Crystal record: Y2FeGe4O12 (P-1)

The starting structure is that of Er2CuGe4O12 (P-1), with Cu replaced by Fe, and Er replaced by Y.

VASP relaxed the atoms and the lattice in PBE+U, with PBE PAW potentials (O, Fe_pv, Ge_d, Y_sv), a 520 eV cutoff, Gaussian smearing of 0.05 eV, U = 5.3 eV on Fe d and 5×4×3 k-points along the computed cell's own vectors. r2SCAN was run once at that geometry, with no U, from the same starting spins. The spins are collinear and spin–orbit coupling is left out, so no moment has an orbital part. An atom's moment is the part within a sphere round it, so the atoms' moments needn't add up to the cell's. In a test, such moments on V to Ni lay typically 0.2 to 0.4 μB from measured ordered moments.

Computing times, on virtual CPUs of a shared Intel Xeon server
Method | k-points | Work | Runs | Total CPU time
PBE+U (VASP) | 5×4×3 | 1 cell of 19 atoms, relaxed | 8 | 11 h
r2SCAN (VASP) | 5×4×3 | 1 cell of 19 atoms, fixed geometry | 1 | 6 h
A total includes any relaxation, mostly from another method's geometry, and further runs for band edges, spin states, other properties or references, whose cells and meshes can differ.

The PBE+U formation energy is against the pure elements, each relaxed by the same method but with no U on Fe. It includes the fitted corrections of Wang et al. (2021) that the Materials Project uses: −0.687 eV for each O and −2.256 eV for each Fe. In a test on known compounds, such values lay typically 0.05 eV per atom from measured enthalpies, and over 0.18 in one case of ten. It doesn't show whether the crystal is stable against other compounds.

The crystal is triclinic (P-1). Its 19-atom cell in fractional coordinates:
a, b, c = 5.023, 7.208, 8.138 Å; α, β, γ = 65.82°, 87.39°, 79.76°
O 0.78 0.9314 0.6129
O 0.22 0.0686 0.3871
O 0.7888 0.5676 0.3945
O 0.2112 0.4324 0.6055
O 0.4215 0.6416 0.7428
O 0.5785 0.3584 0.2572
O 0.739 0.7413 0.9939
O 0.7398 0.2295 0.7944
O 0.2602 0.7705 0.2056
O 0.7453 0.9918 0.2142
O 0.2547 0.0082 0.7858
O 0.261 0.2587 0.0061
Fe 0 0 0
Ge 0.5471 0.8378 0.7818
Ge 0.4529 0.1622 0.2182
Ge 0.5789 0.6264 0.2078
Ge 0.4211 0.3736 0.7922
Y 0.0337 0.772 0.4518
Y 0.9663 0.228 0.5482

Spin moments in μB, in the same order of atoms:
PBE+U: 0.00 0.00 0.00 0.00 0.00 0.00 0.01 0.02 0.02 0.02 0.02 0.01 3.76 0.00 0.00 0.00 0.00 0.00 0.00
r2SCAN: 0.00 0.00 0.00 0.00 0.00 0.00 0.02 0.03 0.03 0.03 0.03 0.02 3.65 0.01 0.01 0.01 0.01 0.00 0.00

Property | Method and value
Net spin moment of the 19-atom cell | PBE+U gives 4.00 μB, r2SCAN gives 4.00 μB
Formation energy | PBE+U gives −2.596 eV/atom
Volume | PBE+U gives 13.92 Å³ per atom

In PBE+U the state given has parallel spins, and a gap at the computed k-points. Its spins started with sizes of 5 μB on Fe. The crystal was relaxed from a start with parallel spins. No other order was tried, so the true one is left open. The relaxation kept the symmetry of the atoms and their starting spins. Any distortions of under 0.02 Å were then averaged out.